Relaxed structures: K2TaNbO6

In K2TaNbO6, every Ta atom was replaced by Sb or Bi. Each began in the structure of K2TaNbO6, and the atoms and the lattice relaxed within its symmetry.

K2TaNbO6 (Pmm2), relaxed in r2SCAN (VASP):
{"group": "Pmm2", "cell": {"a": 3.988, "b": 7.977, "c": 4.039}, "sites": [["K", "2h", 0.5, 0.2496, 0.4947], ["Nb", "1a", 0, 0, 0.0121], ["O", "1a", 0, 0, 0.4734], ["O", "1b", 0, 0.5, 0.4786], ["O", "1c", 0.5, 0, 0.9766], ["O", "1d", 0.5, 0.5, 0.9807], ["O", "2g", 0, 0.25, 0.9787], ["Ta", "1b", 0, 0.5, 0.0014]]}

K2BiNbO6 (Pmm2), unstable to distortion according to a learned potential, relaxed in r2SCAN (VASP):
{"group": "Pmm2", "cell": {"a": 4.083, "b": 8.143, "c": 4.156}, "sites": [["Bi", "1b", 0, 0.5, 0.9852], ["K", "2h", 0.5, 0.2452, 0.495], ["Nb", "1a", 0, 0, 0.0218], ["O", "1a", 0, 0, 0.4655], ["O", "1b", 0, 0.5, 0.4845], ["O", "1c", 0.5, 0, 0.9814], ["O", "1d", 0.5, 0.5, 0.9875], ["O", "2g", 0, 0.24, 0.9768]]}

K2BiNbO6 (Pmm2), held on the lattice of K2TaNbO6, relaxed in r2SCAN (VASP):
{"group": "Pmm2", "cell": {"a": 3.987, "b": 7.976, "c": 4.041}, "sites": [["Bi", "1b", 0, 0.5, 0.985], ["K", "2h", 0.5, 0.2451, 0.492], ["Nb", "1a", 0, 0, 0.0137], ["O", "1a", 0, 0, 0.4767], ["O", "1b", 0, 0.5, 0.4847], ["O", "1c", 0.5, 0, 0.9798], ["O", "1d", 0.5, 0.5, 0.989], ["O", "2g", 0, 0.2421, 0.9783]]}

K2BiNbO6 (Pmm2), held on the lattice of K2TaNbO6, relaxed in PBEsol (VASP):
{"group": "Pmm2", "cell": {"a": 3.982, "b": 7.965, "c": 4.014}, "sites": [["Bi", "1b", 0, 0.5, 0.9848], ["K", "2h", 0.5, 0.2444, 0.491], ["Nb", "1a", 0, 0, 0.0081], ["O", "1a", 0, 0, 0.4801], ["O", "1b", 0, 0.5, 0.4847], ["O", "1c", 0.5, 0, 0.9804], ["O", "1d", 0.5, 0.5, 0.9899], ["O", "2g", 0, 0.2412, 0.9798]]}
